IrRhAl2 (P3m1)

The starting structure is that of Rh (P6_3/mmc), with 1/2 of the Rh replaced by Al and 1/4 of the Rh replaced by Ir in one ordered arrangement.

Method
Structure relaxed by PBEsol in a DFT program. Relaxed separately: the machine-learned potential MACE-MPA-0.

Computing times, on virtual CPUs of a shared Intel Xeon (Granite Rapids) server
Method | k-points | One run
PBEsol | 15×15×5 | 52 s on 1 CPU
r2SCAN | 15×15×5 | 92 s on 1 CPU
MACE-MPA-0 | n/a | under 1 s on 1 CPU
One run is the wall time to compute the 4-atom cell from scratch, at fixed geometry with those k-points, plus any analysis of its bands, orbitals and charges, which differs between methods.

The plasma energy is the unscreened one, from the bands' slopes on the Fermi surface, which was sampled on a fine grid of its own, and not on the k-mesh. It is not the plasmon's energy, which is shifted by transitions between bands. Among metals that have been measured, Drude fits to optical data mostly come within 10% of such values for simple and noble metals. They are up to about 40% lower for transition metals and their compounds, and lower still for strongly correlated ones. The mean over directions is a root mean square, and can be far from the value in any one direction: here the values in the basal plane and along c differ by a factor of up to 1.9. Spin-orbit coupling can matter with Ir: in tests on metals with 5d elements, it lowered the plasma energy by 5% typically and 17% at most. The resistivity is only the part that phonons cause in a perfect, ordered crystal, by the Boltzmann equation with harmonic phonons and no thermal expansion. In tests, half of 39 compounds measured 1.2 to 2 times PBEsol's, in part from their defects. A third measured more, carbides often several times as much, and a few somewhat less. Spin-orbit coupling is left out, and can matter with Ir: in tests with Ta, W, Re, Ir and Pt, leaving it out put the resistivity 4 to 36% low. The mean over directions is the inverse of the mean conductivity, and is near a polycrystal's value.

Properties
Method | Formation energy (eV/atom) | Volume per atom (Å³) | Resistivity from phonons at 300 K (mean over directions), in μΩ cm | Drude plasma energy (mean over directions), in eV
PBEsol | −0.324 | 14.33 | 15.2 | 5.87
MACE-MPA-0 | −0.367 | 14.54 | n/a | n/a

It has no band gap in PBEsol, and the states at the Fermi level are mainly Rh d and Ir d.

Stability
At 0 K, PBEsol finds no imaginary vibration in a supercell of 128 atoms.

Structure
The crystal is trigonal (P3m1). Its primitive cell in JSON:
{"lattice_angstrom": [[2.8076, 0.0, 0.0], [-1.4038, 2.4315, 0.0], [0.0, 0.0, 8.3955]], "species": ["Al", "Al", "Rh", "Ir"], "fractional": [[0.0, 0.0, 0.4854], [0.6667, 0.3333, 0.7623], [0.3333, 0.6667, 0.2617], [0.0, 0.0, 0.9906]]}